Relaxed structures: Sr2RuSnO6

In Sr2RuSnO6, every Sn atom was replaced by Ti, Zr or Pb. Each began in the structure of Sr2RuSnO6, and the atoms and the lattice relaxed within its symmetry.

Sr2RuPbO6 (I4/m), held on the lattice of Sr2RuSnO6, spin-polarized, relaxed in PBEsol (VASP):
{"group": "I4/m", "cell": {"a": 5.587, "c": 8.118}, "sites": [["O", "4e", 0, 0, 0.2638], ["O", "8h", 0.1663, 0.3082, 0.5], ["Pb", "2a", 0, 0, 0], ["Ru", "2b", 0, 0, 0.5], ["Sr", "4d", 0, 0.5, 0.25]]}
